Relaxed structures: Gd2Ti2O7

In Gd2Ti2O7, one O atom in 28 (next to 4 Gd) was replaced by N, F or P. All runs used one cell of 44 atoms, in which the atoms and the lattice relaxed.

Gd2Ti2O7 (Fd-3m), spin-polarized, relaxed in HISS:
{"group": "Fd-3m", "origin": 2, "cell": {"a": 10.129}, "sites": [["Gd", "16d", 0, 0, 0.5], ["O", "8b", 0.125, 0.125, 0.625], ["O", "48f", 0.0768, 0.375, 0.375], ["Ti", "16c", 0, 0, 0]]}

Gd2Ti2O7 (Fd-3m), spin-polarized, relaxed in HSE06:
{"group": "Fd-3m", "origin": 2, "cell": {"a": 10.158}, "sites": [["Gd", "16d", 0, 0, 0.5], ["O", "8b", 0.125, 0.125, 0.625], ["O", "48f", 0.077, 0.375, 0.375], ["Ti", "16c", 0, 0, 0]]}

N substituting for O (next to 4 Gd) in Gd2Ti2O7 (Fd-3m), 1 in 28, spin-polarized, relaxed in PBEsol:
{"group": "P-4m2", "cell": {"a": 7.16, "c": 10.124}, "sites": [["Gd", "4j", 0, 0.2487, 0.6249], ["Gd", "4k", 0.2505, 0.5, 0.8746], ["N", "1d", 0, 0, 0.5], ["O", "1b", 0.5, 0.5, 0], ["O", "2e", 0, 0, 0.2012], ["O", "2f", 0.5, 0.5, 0.2954], ["O", "2g", 0, 0.5, 0.0452], ["O", "2g", 0, 0.5, 0.4519], ["O", "2g", 0, 0.5, 0.7478], ["O", "4h", 0.204, 0.204, 0], ["O", "4i", 0.2978, 0.2978, 0.5], ["O", "8l", 0.2034, 0.2965, 0.2496], ["Ti", "4j", 0, 0.2503, 0.1247], ["Ti", "4k", 0.2497, 0.5, 0.3749]]}

N substituting for O (next to 4 Gd) in Gd2Ti2O7 (Fd-3m), 1 in 28, spin-polarized, relaxed in r2SCAN (doubtful):
{"group": "P-4m2", "cell": {"a": 7.199, "c": 10.183}, "sites": [["Gd", "4j", 0, 0.2491, 0.6254], ["Gd", "4k", 0.2507, 0.5, 0.8747], ["N", "1d", 0, 0, 0.5], ["O", "1b", 0.5, 0.5, 0], ["O", "2e", 0, 0, 0.2], ["O", "2f", 0.5, 0.5, 0.2964], ["O", "2g", 0, 0.5, 0.0462], ["O", "2g", 0, 0.5, 0.4515], ["O", "2g", 0, 0.5, 0.7484], ["O", "4h", 0.2032, 0.2032, 0], ["O", "4i", 0.2987, 0.2987, 0.5], ["O", "8l", 0.2026, 0.2973, 0.2497], ["Ti", "4j", 0, 0.2504, 0.1246], ["Ti", "4k", 0.2496, 0.5, 0.3749]]}

F substituting for O (next to 4 Gd) in Gd2Ti2O7 (Fd-3m), 1 in 28, spin-polarized, relaxed in PBEsol:
44
Lattice="5.0679 0.0016 5.0608 5.0877 0.0088 -5.0807 0.0103 10.1703 -0.0072" pbc="T T T"
O 5.082 8.074 -5.069
Gd 3.965 3.627 -3.899
Ti 6.322 1.216 -3.779
Gd 6.257 6.367 -3.796
O 5.044 0.032 -2.997
O 5.635 2.566 -2.574
O 7.615 0.387 -2.546
O 2.516 5.752 -2.498
O 4.712 7.657 -2.54
F 7.629 7.655 -2.531
O 2.561 9.588 -2.508
O 5.066 5.089 -2.126
Gd 3.624 1.155 -1.286
Gd 1.459 4.017 -1.346
Ti 3.853 6.379 -1.252
Ti 1.291 8.814 -1.266
Ti 6.306 3.834 -1.248
Gd 8.881 6.289 -1.223
Gd 6.341 8.995 -1.223
O 7.61 2.549 -0.513
O 2.54 7.642 -0.37
O 2.048 0.008 -0.011
O 8.078 0.017 0.007
O 5.047 0.058 -0.006
O 10.136 1.995 -0.009
O 5.068 3.079 -0.007
O 0.041 5.057 -0.016
O 3.056 5.096 -0.029
O 7.196 5.089 0.001
O 5.101 7.277 0
O 7.629 7.643 0.388
O 2.523 2.558 0.452
Gd 6.222 1.469 1.202
Ti 6.298 6.306 1.231
Ti 8.849 8.859 1.231
Ti 3.704 3.78 1.299
Gd 3.91 8.927 1.274
O 5.107 5.073 2.054
O 4.54 2.541 2.507
O 7.624 2.572 2.485
O 2.539 4.725 2.518
O 5.462 7.632 2.546
O 5.085 0.017 2.993
Ti 3.817 1.219 3.801

F substituting for O (next to 4 Gd) in Gd2Ti2O7 (Fd-3m), 1 in 28, spin-polarized, relaxed in r2SCAN:
44
Lattice="5.0832 0.0086 5.083 5.1107 0.0233 -5.1104 0.0319 10.204 -0.0147" pbc="T T T"
Gd 3.936 3.745 -3.877
Gd 6.349 6.396 -3.881
Ti 6.339 1.261 -3.781
O 5.074 0.036 -3.022
O 7.641 0.432 -2.562
O 5.624 2.573 -2.575
O 4.758 7.69 -2.579
O 2.595 9.639 -2.54
O 5.113 5.113 -2.208
Gd 3.679 1.193 -1.299
Ti 8.931 1.276 -1.256
Gd 1.406 3.963 -1.348
Gd 8.945 6.341 -1.265
Ti 1.325 8.877 -1.273
Ti 6.308 3.897 -1.246
Ti 3.901 6.373 -1.249
Gd 6.376 9.02 -1.25
O 7.635 2.574 -0.522
O 2.563 7.674 -0.396
O 2.059 0.02 -0.013
O 8.113 0.035 0
O 5.077 0.058 -0.011
O 10.175 2.055 -0.012
O 5.081 3.084 -0.011
O 0.037 5.089 -0.027
O 3.026 5.106 -0.023
O 7.253 5.127 -0.023
O 5.141 7.326 -0.011
O 10.211 8.137 -0.036
O 7.687 7.683 0.382
O 2.534 2.565 0.483
Gd 6.292 1.455 1.189
Ti 6.34 6.329 1.237
Ti 8.915 8.879 1.24
Ti 3.723 3.797 1.312
Gd 3.945 8.989 1.279
O 5.114 5.109 2.06
O 4.576 2.568 2.526
O 7.655 2.581 2.494
O 2.562 4.741 2.528
O 7.633 5.664 2.538
F 2.571 7.682 2.536
O 5.525 7.667 2.546
O 5.09 0.025 3.015

P substituting for O (next to 4 Gd) in Gd2Ti2O7 (Fd-3m), 1 in 28, spin-polarized, relaxed in PBEsol:
44
Lattice="5.0831 0.1268 5.0373 5.2894 0.1738 -5.2437 0.3006 10.4173 -0.0471" pbc="T T T"
O 5.409 2.167 -5.079
Gd 4.247 3.726 -3.868
Gd 6.312 6.349 -3.862
Ti 6.541 1.283 -3.808
O 5.909 10.229 -3.392
O 4.856 7.77 -2.77
O 7.794 4.876 -2.7
O 3.243 10.163 -2.716
O 5.725 2.535 -2.524
O 5.209 5.145 -2.203
Ti 2.039 9.489 -1.568
Ti 3.883 6.57 -1.379
Gd 6.28 8.948 -1.419
Gd 8.893 6.531 -1.263
Ti 6.491 4.086 -1.217
Gd 3.915 1.69 -1.063
O 2.829 7.963 -0.959
O 7.946 2.852 -0.568
O 10.336 5.209 -0.258
O 10.429 8.095 -0.307
O 8.884 10.655 -0.258
O 7.214 5.408 -0.15
O 5.28 7.329 -0.194
O 5.356 0.254 -0.132
O 3.095 5.366 -0.09
O 2.35 0.164 -0.036
O 5.301 3.293 0.024
O 7.854 8.064 0.191
O 2.69 2.84 0.43
Ti 9.372 9.112 0.719
Gd 6.977 1.383 0.896
Ti 3.749 4.071 1.255
Ti 6.385 6.809 1.257
Gd 4.454 9.794 1.467
P 2.794 7.94 2.024
O 5.142 5.626 2.07
O 6.098 8.375 2.211
O 7.758 5.918 2.346
O 7.786 2.828 2.407
O 2.823 0.904 2.49
O 4.651 3.031 2.658
O 5.425 0.455 2.991
Gd 6.505 4.326 3.459
Ti 4.052 1.635 3.765

P substituting for O (next to 4 Gd) in Gd2Ti2O7 (Fd-3m), 1 in 28, spin-polarized, relaxed in r2SCAN:
44
Lattice="5.1067 0.1204 5.0643 5.3213 0.1735 -5.2794 0.2938 10.4715 -0.0536" pbc="T T T"
O 5.426 2.175 -5.124
Gd 4.252 3.764 -3.904
Gd 6.352 6.388 -3.891
Ti 6.56 1.294 -3.836
O 5.907 10.313 -3.403
O 4.887 7.817 -2.787
O 7.846 4.894 -2.742
O 3.225 10.216 -2.728
O 5.752 2.557 -2.56
O 5.249 5.176 -2.214
Ti 2.025 9.522 -1.575
Ti 3.912 6.607 -1.389
Gd 6.325 9 -1.429
Gd 8.947 6.553 -1.271
Ti 6.52 4.094 -1.23
Gd 3.928 1.679 -1.095
O 2.858 8.01 -0.984
O 7.982 2.852 -0.59
O 10.401 5.234 -0.265
O 10.489 8.16 -0.308
O 8.896 10.689 -0.27
O 7.271 5.409 -0.161
O 5.323 7.356 -0.205
O 5.373 0.25 -0.138
O 3.121 5.395 -0.101
O 2.336 0.156 -0.039
O 5.335 3.306 0.005
O 7.904 8.088 0.198
O 2.711 2.86 0.414
Ti 9.414 9.161 0.723
Gd 6.998 1.39 0.896
Ti 3.764 4.084 1.257
Ti 6.421 6.838 1.26
Gd 4.453 9.842 1.457
O 5.184 5.645 2.076
P 2.818 7.97 2.055
O 6.116 8.404 2.208
O 7.823 2.839 2.408
O 7.81 5.945 2.354
O 2.821 0.907 2.494
O 4.673 3.023 2.657
O 5.426 0.432 3.016
Gd 6.544 4.336 3.482
Ti 4.064 1.635 3.776
